Mn3CoIn4 (P4/mmm)

This crystal was built from Mn3CoAl4 (P4/mmm) by replacing Al by In.

We optimised the atoms and lattice with plane-wave r2SCAN in VASP, keeping the symmetry. For comparison we relaxed it with PBEsol (VASP) and the machine-learned potential MACE-MPA-0.

Computing times, on virtual CPUs of a shared Intel Xeon server
Method | k-points | One run
r2SCAN (VASP) | 12×12×3 | not given
PBEsol (VASP) | 12×12×3 | not given
MACE-MPA-0 | n/a | under 1 s on 1 CPU
PBEsol+DMFT (w2dynamics) | 12×12×2 | 16 min on 8 CPUs
One run is the wall time to compute the 8-atom cell from scratch, at fixed geometry with those k-points, plus any analysis of its bands, orbitals and charges, which differs between methods. DMFT's k-points and times are for primitive cells, which can have fewer atoms, and one run covers its bands and all the iterations of its loop.

r2SCAN tends to overstate a metal's moments. The formation energy's elemental references include antiferromagnetic fcc Mn. The spins were started parallel, and another order may lie lower.

Property | Method and value
Formation energy (eV/atom) | r2SCAN gives 0.054, PBEsol gives 0.196, MACE-MPA-0 gives 0.170
Spin moment per atom (μB) | r2SCAN gives 1.50, PBEsol gives 1.04
Volume per atom (Å³) | r2SCAN gives 17.61, PBEsol gives 15.97, MACE-MPA-0 gives 17.17
Bulk modulus (GPa) | MACE-MPA-0 gives 77

It has no band gap in r2SCAN, and the states at the Fermi level are mainly Mn d and Co d. Dynamical mean-field theory (PBEsol+DMFT in w2dynamics; U = 7.3 eV and J = 0.88 eV on Co d; U = 6 eV and J = 0.76 eV on Mn d) describes the paramagnet at 600 K. Such results depend on U and J. The paramagnet is a bad metal, in which d electrons of Mn scatter too strongly to form quasiparticles, so it has no mass enhancement. It has unscreened d moments of up to 3.6 μB.

At 0 K, MACE-MPA-0 finds no imaginary vibration in a supercell of 32 atoms. In r2SCAN it is unstable against its elements.

The crystal is tetragonal (P4/mmm). Its primitive cell in JSON:
{"lattice_angstrom": [[3.0769, 0.0, 0.0], [0.0, 3.0769, 0.0], [0.0, 0.0, 14.8818]], "species": ["In", "In", "In", "In", "Mn", "Mn", "Mn", "Co"], "fractional": [[0.5, 0.5, 0.1324], [0.5, 0.5, 0.8676], [0.5, 0.5, 0.3943], [0.5, 0.5, 0.6057], [0.0, 0.0, 0.0], [0.0, 0.0, 0.2642], [0.0, 0.0, 0.7358], [0.0, 0.0, 0.5]]}